InAlTe2 (P-6m2)

InAlTe2 was built from InGaSe2 (P-6m2; itself made from GaSe by substitution) by replacing Se by Te, then replacing Ga by Al.

We optimised the atoms and lattice with plane-wave PBE+D3(BJ) in VASP, keeping the symmetry. We then ran G0W0@PBE (VASP) and PBEsol+D3+SOC (GPAW) on the result.

Computing times, on virtual CPUs of a shared server
Method | k-points | One run
PBE+D3(BJ) (VASP) | 7×7×2 | not given
PBEsol+D3+SOC (GPAW) | 7×7×2 | 2.5 min on 2 CPUs
r2SCAN+rVV10 (VASP) | 7×7×2 | not given
HSE06@PBE (GPAW) | 4×4×1 | 52 s on 2 CPUs
G0W0@PBE (VASP) | 3×3×1 | not given
One run is the wall time to compute the 8-atom cell from scratch, at fixed geometry with those k-points, plus any analysis of its bands, orbitals and charges, which differs between methods.

The G0W0@PBE k-mesh misses a band edge, which was reached by a step of 0.41 eV along the PBE+D3(BJ) bands.

data_InAlTe2
_symmetry_space_group_name_H-M 'P-6m2'
_symmetry_Int_Tables_number 187
_cell_length_a 4.186
_cell_length_b 4.186
_cell_length_c 17.211
_cell_angle_alpha 90
_cell_angle_beta 90
_cell_angle_gamma 120
loop_
_atom_site_label
_atom_site_fract_x
_atom_site_fract_y
_atom_site_fract_z
Al1 0 0 0.0739
Te1 0.6667 0.3333 0.1453
Te2 0.3333 0.6667 0.3335
In1 0.6667 0.3333 0.4193

At 0 K, PBE+D3(BJ) finds no imaginary vibration at the zone centre.

Property | Method and value
Band gap (eV) | PBE+D3(BJ) gives 0.50, G0W0@PBE gives 0.98, PBEsol+D3+SOC gives 0.31
Formation energy (eV/atom) | PBE+D3(BJ) gives −0.261
Volume per atom (Å³) | PBE+D3(BJ) gives 32.64
Bulk modulus (GPa) | PBE+D3(BJ) gives 25
Harmonic-mean electron mass (m_e) | PBE+D3(BJ) gives 0.472
Harmonic-mean hole mass (m_e) | PBE+D3(BJ) gives 0.23

In PBE+D3(BJ) the gap is indirect; the valence edge is mainly Te p; the conduction edge is mainly In s and Te p.